MnNi2TiO6 (R3)

The starting structure is that of NiTiO3 (R-3), with 1/2 of the Ti replaced by Mn in one ordered arrangement.

Method
PBEsol: plane-wave DFT (VASP), gave the structure
PET-OMat-S: machine-learned potential, relaxed for itself

Computing times, on virtual CPUs of a shared server
Method | k-points | One run
PBEsol (VASP) | 8×8×8 | 3.4 min on 12 CPUs
PET-OMat-S | n/a | under 1 s on 1 CPU
One run is the wall time to compute the 10-atom cell from scratch, at fixed geometry with those k-points, plus any analysis of its bands, orbitals and charges, which differs between methods.

The formation energy's elemental references include antiferromagnetic fcc Mn. In PBEsol, the conduction edge lies off the points of symmetry and was only roughly located, which at times puts the electron mass 10% or more off. Bulk MnNi2TiO6 was computed with one antiparallel order, which can lower its symmetry. At its relaxed geometry under PBEsol, the parallel order ends about 185 meV per magnetic atom higher, and no other order was tried.

Structure
data_MnNi2TiO6
_symmetry_space_group_name_H-M 'R3'
_symmetry_Int_Tables_number 146
_cell_length_a 4.905
_cell_length_b 4.905
_cell_length_c 13.51
_cell_angle_alpha 90
_cell_angle_beta 90
_cell_angle_gamma 120
loop_
_atom_site_label
_atom_site_fract_x
_atom_site_fract_y
_atom_site_fract_z
O1 0.3051 0.004 0.2462
O2 0.3455 0.318 0.0856
Ti1 0 0 0.8526
Mn1 0 0 0.15
Ni1 0 0 0.6511
Ni2 0 0 0.3509

Ti has 6 O at 1.89 to 2.05 Å; Mn has 6 O at 1.85 to 1.98 Å; Ni has 6 O at 1.97 to 2.06 Å.

Stability
At 0 K, PET-OMat-S finds no imaginary vibration in a supercell of 80 atoms.

Properties
Property | PBEsol | PET-OMat-S
Band gap (eV) | 0.75 | n/a
Formation energy (eV/atom) | −1.793 | n/a
Spin moment per atom (μB) | 0.10 | n/a
Volume per atom (Å³) | 9.38 | 10.12
Bulk modulus (GPa) | n/a | 174
Harmonic-mean electron mass (m_e) | 2.116 | n/a

In PBEsol the valence edge is mainly Ni d and O p; the conduction edge is mainly Ni d and Mn d. Local-orbital PBE in the program CP2K disagrees on the band gap, giving 1.05 eV.